Relaxed structures: CuCNS

In CuCNS, one Cu atom in 8 was replaced by Mo, Ru or W. All runs used one cell of 32 atoms, in which the atoms and the lattice relaxed.

Mo substituting for Cu in CuCNS (R3m), 1 in 8, spin-polarized, relaxed in r2SCAN:
{"group": "R3m", "cell": {"a": 7.621, "c": 32.629}, "sites": [["C", "3a", 0, 0, 0.087], ["C", "3a", 0, 0, 0.5956], ["C", "9b", 0.1669, 0.3338, 0.429], ["C", "9b", 0.1845, 0.369, 0.9265], ["Cu", "3a", 0, 0, 0.502], ["Cu", "9b", 0.0014, 0.5007, 0.0022], ["Cu", "9b", 0.1738, 0.3476, 0.8331], ["Mo", "3a", 0, 0, 0.99], ["N", "3a", 0, 0, 0.0509], ["N", "3a", 0, 0, 0.5599], ["N", "9b", 0.1675, 0.3349, 0.3933], ["N", "9b", 0.1802, 0.3605, 0.8908], ["S", "3a", 0, 0, 0.138], ["S", "3a", 0, 0, 0.6465], ["S", "9b", 0.1671, 0.3343, 0.4798], ["S", "9b", 0.1744, 0.3487, 0.9784]]}

Mo substituting for Cu in CuCNS (R3m), 1 in 8, spin-polarized, relaxed in PBEsol:
{"group": "R3m", "cell": {"a": 7.548, "c": 32.475}, "sites": [["C", "3a", 0, 0, 0.4045], ["C", "3a", 0, 0, 0.9133], ["C", "9b", 0.0008, 0.5004, 0.9043], ["C", "9b", 0.0368, 0.5184, 0.4068], ["Cu", "3a", 0, 0, 0.4981], ["Cu", "9b", 0.0139, 0.507, 0.5002], ["Cu", "9b", 0.1668, 0.3336, 0.3311], ["Mo", "3a", 0, 0, 0.0102], ["N", "3a", 0, 0, 0.4406], ["N", "3a", 0, 0, 0.9499], ["N", "9b", 0.0023, 0.5011, 0.9403], ["N", "9b", 0.0271, 0.5136, 0.4429], ["S", "3a", 0, 0, 0.3532], ["S", "3a", 0, 0, 0.862], ["S", "9b", 0.0011, 0.5005, 0.8531], ["S", "9b", 0.0157, 0.5079, 0.3544]]}

Mo substituting for Cu in CuCNS (R3m), 1 in 8, spin-polarized, relaxed in r2SCAN+rVV10:
{"group": "R3m", "cell": {"a": 7.548, "c": 32.613}, "sites": [["C", "3a", 0, 0, 0.0867], ["C", "3a", 0, 0, 0.5957], ["C", "9b", 0.1668, 0.3337, 0.4291], ["C", "9b", 0.1859, 0.3717, 0.9264], ["Cu", "3a", 0, 0, 0.5023], ["Cu", "9b", 0.0005, 0.5003, 0.0025], ["Cu", "9b", 0.1739, 0.3478, 0.8332], ["Mo", "3a", 0, 0, 0.9896], ["N", "3a", 0, 0, 0.0505], ["N", "3a", 0, 0, 0.5599], ["N", "9b", 0.1674, 0.3349, 0.3934], ["N", "9b", 0.181, 0.3621, 0.8907], ["S", "3a", 0, 0, 0.1376], ["S", "3a", 0, 0, 0.6466], ["S", "9b", 0.1672, 0.3344, 0.4799], ["S", "9b", 0.1751, 0.3503, 0.9783]]}

Ru substituting for Cu in CuCNS (R3m), 1 in 8, spin-polarized, relaxed in r2SCAN:
{"group": "R3m", "cell": {"a": 7.62, "c": 32.851}, "sites": [["C", "3a", 0, 0, 0.0949], ["C", "3a", 0, 0, 0.5934], ["C", "9b", 0.1675, 0.3349, 0.427], ["C", "9b", 0.1723, 0.3446, 0.9265], ["Cu", "3a", 0, 0, 0.5004], ["Cu", "9b", 0.0001, 0.5001, 0.5004], ["Cu", "9b", 0.1677, 0.3354, 0.3341], ["N", "3a", 0, 0, 0.0594], ["N", "3a", 0, 0, 0.5579], ["N", "9b", 0.1682, 0.3363, 0.3915], ["N", "9b", 0.1686, 0.3373, 0.8911], ["Ru", "3a", 0, 0, 0.9974], ["S", "3a", 0, 0, 0.1454], ["S", "3a", 0, 0, 0.644], ["S", "9b", 0.1668, 0.3337, 0.4776], ["S", "9b", 0.1726, 0.3453, 0.9773]]}

Ru substituting for Cu in CuCNS (R3m), 1 in 8, spin-polarized, relaxed in PBEsol:
{"group": "R3m", "cell": {"a": 7.536, "c": 32.648}, "sites": [["C", "3a", 0, 0, 0.4062], ["C", "3a", 0, 0, 0.9068], ["C", "9b", 0.0008, 0.5004, 0.906], ["C", "9b", 0.013, 0.5065, 0.4067], ["Cu", "3a", 0, 0, 0.4993], ["Cu", "9b", 0.0008, 0.5004, 0.9991], ["Cu", "9b", 0.0024, 0.5012, 0.4996], ["N", "3a", 0, 0, 0.4421], ["N", "3a", 0, 0, 0.9428], ["N", "9b", 0.0018, 0.5009, 0.9419], ["N", "9b", 0.0072, 0.5036, 0.4426], ["Ru", "3a", 0, 0, 0.0033], ["S", "3a", 0, 0, 0.3552], ["S", "3a", 0, 0, 0.8558], ["S", "9b", 0.0004, 0.5002, 0.855], ["S", "9b", 0.0093, 0.5046, 0.3554]]}

Ru substituting for Cu in CuCNS (R3m), 1 in 8, spin-polarized, relaxed in r2SCAN+rVV10:
{"group": "R3m", "cell": {"a": 7.544, "c": 32.841}, "sites": [["C", "3a", 0, 0, 0.0949], ["C", "3a", 0, 0, 0.5933], ["C", "9b", 0.1675, 0.3351, 0.427], ["C", "9b", 0.1724, 0.3447, 0.9265], ["Cu", "3a", 0, 0, 0.5004], ["Cu", "9b", 0.0004, 0.5002, 0.5006], ["Cu", "9b", 0.1681, 0.3361, 0.3342], ["N", "3a", 0, 0, 0.0593], ["N", "3a", 0, 0, 0.5578], ["N", "9b", 0.1683, 0.3366, 0.3915], ["N", "9b", 0.1685, 0.337, 0.891], ["Ru", "3a", 0, 0, 0.9976], ["S", "3a", 0, 0, 0.1454], ["S", "3a", 0, 0, 0.6439], ["S", "9b", 0.1668, 0.3336, 0.4775], ["S", "9b", 0.1729, 0.3457, 0.9772]]}

W substituting for Cu in CuCNS (R3m), 1 in 8, spin-polarized, relaxed in r2SCAN:
{"group": "R3m", "cell": {"a": 7.544, "c": 33.043}, "sites": [["C", "3a", 0, 0, 0.406], ["C", "3a", 0, 0, 0.9065], ["C", "9b", 0.0007, 0.5004, 0.9061], ["C", "9b", 0.0299, 0.5149, 0.4079], ["Cu", "3a", 0, 0, 0.4984], ["Cu", "9b", 0.0011, 0.5006, 0.4998], ["Cu", "9b", 0.169, 0.338, 0.3318], ["N", "3a", 0, 0, 0.4413], ["N", "3a", 0, 0, 0.9422], ["N", "9b", 0.0032, 0.5016, 0.9413], ["N", "9b", 0.0082, 0.5041, 0.4429], ["S", "3a", 0, 0, 0.3557], ["S", "3a", 0, 0, 0.8567], ["S", "9b", 0.0027, 0.5014, 0.355], ["S", "9b", 0.1669, 0.3337, 0.1891], ["W", "3a", 0, 0, 0.0021]]}

W substituting for Cu in CuCNS (R3m), 1 in 8, spin-polarized, relaxed in PBEsol:
{"group": "R3m", "cell": {"a": 7.476, "c": 32.859}, "sites": [["C", "3a", 0, 0, 0.4055], ["C", "3a", 0, 0, 0.9085], ["C", "9b", 0.0007, 0.5004, 0.9054], ["C", "9b", 0.0442, 0.5221, 0.4081], ["Cu", "3a", 0, 0, 0.498], ["Cu", "9b", 0.0042, 0.5021, 0.4999], ["Cu", "9b", 0.1683, 0.3365, 0.3313], ["N", "3a", 0, 0, 0.4412], ["N", "3a", 0, 0, 0.9447], ["N", "9b", 0.0035, 0.5018, 0.9411], ["N", "9b", 0.0166, 0.5083, 0.4434], ["S", "3a", 0, 0, 0.3547], ["S", "3a", 0, 0, 0.8582], ["S", "9b", 0.0068, 0.5034, 0.3547], ["S", "9b", 0.1668, 0.3336, 0.1881], ["W", "3a", 0, 0, 0.0041]]}

W substituting for Cu in CuCNS (R3m), 1 in 8, spin-polarized, relaxed in r2SCAN+rVV10:
{"group": "R3m", "cell": {"a": 7.474, "c": 33.033}, "sites": [["C", "3a", 0, 0, 0.0934], ["C", "3a", 0, 0, 0.5939], ["C", "9b", 0.1672, 0.3344, 0.4273], ["C", "9b", 0.1825, 0.3651, 0.9254], ["Cu", "3a", 0, 0, 0.5017], ["Cu", "9b", 0.0035, 0.5018, 0.0017], ["Cu", "9b", 0.1672, 0.3345, 0.8337], ["N", "3a", 0, 0, 0.0576], ["N", "3a", 0, 0, 0.5586], ["N", "9b", 0.1686, 0.3373, 0.392], ["N", "9b", 0.1707, 0.3415, 0.8904], ["S", "3a", 0, 0, 0.1432], ["S", "3a", 0, 0, 0.6443], ["S", "9b", 0.0004, 0.5002, 0.1442], ["S", "9b", 0.1689, 0.3378, 0.9783], ["W", "3a", 0, 0, 0.9978]]}
